Relaxed structures: Al3P2As

One point defect at a time was put into Al3P2As: As-on-Al antisite (next to 2 As and 2 P); Al interstitial. The perfect cell has 24 atoms. Its lattice was held, and the atoms relaxed.

A neutral As-on-Al antisite (next to 2 As and 2 P) in Al3P2As (C222), 24-atom cell, spin-polarized, relaxed in PBEsol (GPAW):
24
Lattice="-1.7537 5.2597 5.5446 1.7537 -5.2597 5.5446 8.7643 0 0" pbc="T T T"
Al -0.001 0.001 0.017
P 4.318 -0.015 1.367
Al 6.057 -0.902 2.698
Al 2.57 0.818 2.734
Al 0.888 -2.583 2.767
As 5.215 -2.662 4.149
As 7.026 0.832 4.096
As 3.426 2.653 4.096
P 1.745 -0.876 4.173
Al 6.98 -3.517 5.598
Al 3.443 -1.775 5.561
Al 0.02 -0.026 5.564
Al 1.668 3.511 5.564
As 5.226 1.742 5.661
P 2.598 -3.517 6.929
P 7.888 -1.76 6.911
P 0.844 1.742 6.932
P 4.293 -0.128 7.006
P 6.159 3.613 7.006
Al 6.149 -0.872 8.242
Al 0.872 -2.593 8.278
Al 2.553 0.808 8.311
P 1.696 -0.899 9.717
As 6.991 0.887 9.693

A neutral Al interstitial in Al3P2As (C222), 24-atom cell, relaxed in PBEsol (GPAW):
25
Lattice="-1.7537 5.2597 5.5446 1.7537 -5.2597 5.5446 8.7643 0 0" pbc="T T T"
P 4.33 -0.013 1.331
Al 6.083 -0.887 2.662
Al 2.591 0.823 2.709
Al 9.532 -2.565 2.803
Al -0.77 2.635 2.816
P 1.766 -0.883 4.132
As 6.943 0.864 4.133
As 5.212 -2.638 4.155
As 3.457 2.608 4.164
Al 0.017 -0.024 5.447
Al 3.43 -1.749 5.597
Al 5.22 1.738 5.639
Al -1.728 5.222 5.572
Al 1.606 3.37 5.7
Al 7.028 -3.354 5.752
P 2.618 -3.536 6.923
P 8.107 -1.697 6.946
P 0.624 1.691 6.94
P 6.101 3.515 6.919
P 4.326 -0.021 6.974
Al 6.241 -0.985 8.125
Al 2.421 0.897 8.172
P 1.779 -0.859 9.726
Al 4.362 -0.002 9.711
As 6.954 0.848 9.729
